Crystal record: Cu2MnSiSeTe3 (Cm)

Cu2MnSiSeTe3 was built from Cu2ZnSiSeTe3 (Cm) by replacing Zn by Mn.

How was it computed?
HSE06: hybrid DFT (our DFT code), gave the structure
r2SCAN: meta-GGA DFT (our DFT code), relaxed for itself
LDA+SOC: plane-wave DFT (VASP), at the HSE06 geometry

Computing times, on virtual CPUs of a shared AMD EPYC server
Method | k-points | One run
HSE06 (our DFT code) | 7×7×6 | 3.5 min on 16 CPUs
HSE06 (VASP) | 3×3×2 | not given
r2SCAN (our DFT code) | 7×7×6 | 4.2 min on 8 CPUs
LDA+SOC (VASP) | 7×7×6 | not given
SCAN+rVV10 (VASP) | 7×7×6 | not given
r2SCAN (our DFT code, second run) | 7×7×6 | 2.2 min on 4 CPUs
HISS (our DFT code) | 4×4×3 | 2.5 min on 4 CPUs
One run is the wall time to compute the 8-atom cell from scratch, at fixed geometry with those k-points, plus any analysis of its bands, orbitals and charges, which differs between methods. Semilocal runs correct the energies, forces and stresses of HSE06 (VASP) for a coarse k-mesh, and a single run's time leaves them out.

The formation energy's elemental references include antiferromagnetic fcc Mn. Bulk Cu2MnSiSeTe3 was computed with parallel spins. At its relaxed geometry under PBEsol, the lower of two antiparallel starts ends within 15 meV per magnetic atom, so the true order is left open.

What does the calculation predict?
Band gap (eV): HSE06 gives 1.33, r2SCAN gives 0.40, LDA+SOC gives 0.00
Formation energy (eV/atom): HSE06 gives −0.394, r2SCAN gives −0.293
Spin moment per atom (μB): HSE06 gives 0.62, r2SCAN gives 0.62, LDA+SOC gives 0.62
Volume per atom (Å³): HSE06 gives 26.23, r2SCAN gives 25.76

In HSE06 the valence edge is mainly Te p and Cu d; the conduction edge is mainly Mn d and Te p. PBEsol in our DFT code disagrees on the formation energy, giving −0.076 eV/atom. The machine-learned potential PET-OMat-S disagrees on the formation energy, giving −0.149 eV/atom.

What is known of its stability?
At 0 K, the machine-learned potential PET-OMat-S finds no imaginary vibration in a supercell of 64 atoms.

Where are the atoms?
Monoclinic, Cm (No. 8), with a = 8.480 Å, b = 8.517 Å, c = 7.147 Å, β = 125.6°
Si 2a (0.996, 0, 0.517)
Cu 4b (0.500, 0.263, 0.999)
Mn 2a (0.524, 0, 0.528)
Se 2a (0.900, 0, 0.762)
Te 2a (0.364, 0, 0.775), 4b (0.374, 0.265, 0.253)